Relaxed structures: Cd3ZnSe4

In Cd3ZnSe4, a fraction x of the Se atoms was replaced by Te. Every composition used one cell of 8 atoms with 4 of these sites, and the atoms and the lattice relaxed.

Cd3ZnSe4 (P-43m), relaxed in PBEsol+D3 (GPAW):
{"group": "P-43m", "cell": {"a": 5.901}, "sites": [["Cd", "3c", 0, 0.5, 0.5], ["Se", "4e", 0.2381, 0.2381, 0.2381], ["Zn", "1a", 0, 0, 0]]}

Cd3ZnSe4 (P-43m), relaxed in PBEsol (SIESTA):
{"group": "P-43m", "cell": {"a": 5.996}, "sites": [["Cd", "3c", 0, 0.5, 0.5], ["Se", "4e", 0.2388, 0.2388, 0.2388], ["Zn", "1a", 0, 0, 0]]}

Cd3ZnTeSe3 (R3m), relaxed in PBEsol (SIESTA):
{"group": "R3m", "cell": {"a": 8.607, "c": 10.62}, "sites": [["Cd", "9b", 0.0098, 0.5049, 0.9956], ["Se", "9b", 0.0139, 0.507, 0.7467], ["Te", "3a", 0, 0, 0.7624], ["Zn", "3a", 0, 0, 0.0107]]}

Cd3ZnTe2Se2 (Cmm2), relaxed in PBEsol+D3 (GPAW):
{"group": "Cmm2", "cell": {"a": 8.618, "b": 8.689, "c": 6.071}, "sites": [["Cd", "2b", 0, 0.5, 0.9859], ["Cd", "4c", 0.25, 0.25, 0.519], ["Se", "4d", 0.2389, 0, 0.7599], ["Te", "4e", 0, 0.239, 0.238], ["Zn", "2a", 0, 0, 0.9802]]}

Cd3ZnTe2Se2 (Cmm2), relaxed in PBEsol (SIESTA):
{"group": "Cmm2", "cell": {"a": 8.753, "b": 8.826, "c": 6.183}, "sites": [["Cd", "2b", 0, 0.5, 0.9881], ["Cd", "4c", 0.25, 0.25, 0.519], ["Se", "4d", 0.2403, 0, 0.7594], ["Te", "4e", 0, 0.2386, 0.2386], ["Zn", "2a", 0, 0, 0.9778]]}

Cd3ZnTe3Se (R3m), relaxed in PBEsol (SIESTA):
{"group": "R3m", "cell": {"a": 8.936, "c": 10.885}, "sites": [["Cd", "9b", 0.0107, 0.5054, 0.9958], ["Se", "3a", 0, 0, 0.2411], ["Te", "9b", 0.1737, 0.3474, 0.5868], ["Zn", "3a", 0, 0, 0.0111]]}

Cd3ZnTe4 (P-43m), relaxed in PBEsol+D3 (GPAW):
{"group": "P-43m", "cell": {"a": 6.305}, "sites": [["Cd", "3c", 0, 0.5, 0.5], ["Te", "4e", 0.24, 0.24, 0.24], ["Zn", "1a", 0, 0, 0]]}

Cd3ZnTe4 (P-43m), relaxed in PBEsol (SIESTA):
{"group": "P-43m", "cell": {"a": 6.41}, "sites": [["Cd", "3c", 0, 0.5, 0.5], ["Te", "4e", 0.2404, 0.2404, 0.2404], ["Zn", "1a", 0, 0, 0]]}
